Hexagonal Co4InP from first principles

This crystal was built from Co4GaBi (P-6m2; itself made from Co2Ge by substitution) by replacing Ga by Ge, then replacing Bi by P, then replacing Ge by In.

Method
We optimised the atoms and lattice with plane-wave PBE in VASP, keeping the symmetry. For comparison we relaxed it with the machine-learned potential SevenNet-0.

Computing times, on virtual CPUs of a shared server
Method | k-points | One run
PBE (VASP) | 12×12×8 | 2.8 min on 8 CPUs
SevenNet-0 | n/a | under 1 s on 1 CPU
One run is the wall time to compute the 6-atom cell from scratch, at fixed geometry with those k-points, plus any analysis of its bands, orbitals and charges, which differs between methods.

A machine-learned potential finds that this structure, once disturbed, distorts and gains at least 223 meV per atom. The density of states is a broadened average over interpolated bands, and can be 20% or more from the value at the Fermi level itself. The formation energy's elemental references include orthorhombic P. Bulk Co4InP was computed with parallel spins. At its relaxed geometry under PBE, one antiparallel start ends about 20 meV per magnetic atom higher, and no other order was tried.

Properties
Property | Method and value
Formation energy (eV/atom) | PBE gives 0.155, SevenNet-0 gives 0.036
Spin moment per atom (μB) | PBE gives 0.52
Volume per atom (Å³) | PBE gives 12.29, SevenNet-0 gives 12.13
Density of states at E_F (states/eV per atom) | PBE gives 1.52

It has no band gap in PBE, and the states at the Fermi level are mainly Co d.

Stability
At 0 K, SevenNet-0 finds it unstable against strain. In PBE it is unstable against its elements.

Structure
data_Co4InP
_symmetry_space_group_name_H-M 'P-6m2'
_symmetry_Int_Tables_number 187
_cell_length_a 4.107
_cell_length_b 4.107
_cell_length_c 5.048
_cell_angle_alpha 90
_cell_angle_beta 90
_cell_angle_gamma 120
loop_
_atom_site_label
_atom_site_fract_x
_atom_site_fract_y
_atom_site_fract_z
Co1 0.3333 0.6667 0
Co2 0.6667 0.3333 0.2383
Co3 0 0 0.5
In1 0.3333 0.6667 0.5
P1 0 0 0